ZnHgSn2P3Sb (P1)

This crystal was built from Zn2Sn2P3Sb (C2) by replacing 50% of the Zn by Mg in an ordered pattern, then replacing Mg by Hg.

Method
Structure relaxed by r2SCAN in a DFT program. Relaxed separately: the hybrid HSE06 and PBEsol.

Computing times, on virtual CPUs of a shared AMD EPYC server
Method | k-points | One run
r2SCAN | 8×7×7 | 7 min on 2 CPUs
PBEsol | 8×7×7 | 4.5 min on 1 CPU
HSE06 | 8×7×7 | 3.2 min on 16 CPUs
PBE0 | 3×3×3 | 2.7 min on 1 CPU
One run is the wall time to compute the 8-atom cell from scratch, at fixed geometry with those k-points, plus any analysis of its bands, orbitals and charges, which differs between methods. Semilocal runs correct the energies, forces and stresses of PBE0 for a coarse k-mesh, and a single run's time leaves them out.

Spin-orbit coupling is left out of the properties listed below, though the crystal holds Hg and Sb. The formation energy's elemental references include orthorhombic P.

Structure
The crystal is triclinic (P1). Its primitive cell in fractional coordinates:
a, b, c = 7.214, 7.255, 5.948 Å; α, β, γ = 114.08°, 113.98°, 48.36°
P 0.2136 0.7745 0.4825
P 0.9703 0.54 0.76
P 0.4939 0.0149 0.2505
Hg 0.1332 0.1384 0.8603
Zn 0.8656 0.8635 0.1384
Sn 0.5939 0.6642 0.3906
Sn 0.3388 0.4053 0.6094
Sb 0.7488 0.241 0.0083

Properties
Property | r2SCAN | HSE06 | PBEsol
Band gap (eV) | 0.25 | 0.60 | 0.04
Formation energy (eV/atom) | −0.085 | −0.092 | −0.036
Volume per atom (Å³) | 26.02 | 26.06 | 25.59
Harmonic-mean electron mass (m_e) | n/a | 0.048 | n/a
Harmonic-mean hole mass (m_e) | n/a | 0.12 | n/a

The r2SCAN gap is so narrow that the bands may be crossed or inverted. PBE0 typically makes a semiconductor's gap 0.5 eV too wide. The hybrid PBE0 in a DFT program disagrees on the band gap, giving 1.22 eV.

Stability
At 0 K, the machine-learned potential PET-OMAD-S finds no imaginary vibration in a supercell of 64 atoms.